Relaxed structures: SnMoSe4

In SnMoSe4, every Mo atom was replaced by Ti, Ta or Re. Each began in the structure of SnMoSe4, and the atoms and the lattice relaxed within its symmetry.

SnTiSe4 (P-3m1), relaxed in PBE+D3(BJ) (VASP):
{"group": "P-3m1", "cell": {"a": 3.645, "c": 23.51}, "sites": [["Se", "2d", "1/3", "2/3", 0.3001], ["Se", "2d", "1/3", "2/3", 0.4505], ["Se", "2d", "1/3", "2/3", 0.8109], ["Se", "2d", "1/3", "2/3", 0.9416], ["Sn", "2d", "1/3", "2/3", 0.6257], ["Ti", "2d", "1/3", "2/3", 0.1232]]}

SnTaSe4 (P-3m1), relaxed in PBE+D3(BJ) (VASP):
{"group": "P-3m1", "cell": {"a": 3.583, "c": 24.651}, "sites": [["Se", "2d", "1/3", "2/3", 0.3071], ["Se", "2d", "1/3", "2/3", 0.4518], ["Se", "2d", "1/3", "2/3", 0.8076], ["Se", "2d", "1/3", "2/3", 0.9397], ["Sn", "2d", "1/3", "2/3", 0.6218], ["Ta", "2d", "1/3", "2/3", 0.1266]]}

SnReSe4 (P-3m1), unstable to distortion according to a learned potential, relaxed in PBE+D3(BJ) (VASP):
{"group": "P-3m1", "cell": {"a": 3.571, "c": 24.162}, "sites": [["Re", "2d", "1/3", "2/3", 0.1239], ["Se", "2d", "1/3", "2/3", 0.3026], ["Se", "2d", "1/3", "2/3", 0.4504], ["Se", "2d", "1/3", "2/3", 0.8133], ["Se", "2d", "1/3", "2/3", 0.938], ["Sn", "2d", "1/3", "2/3", 0.6242]]}
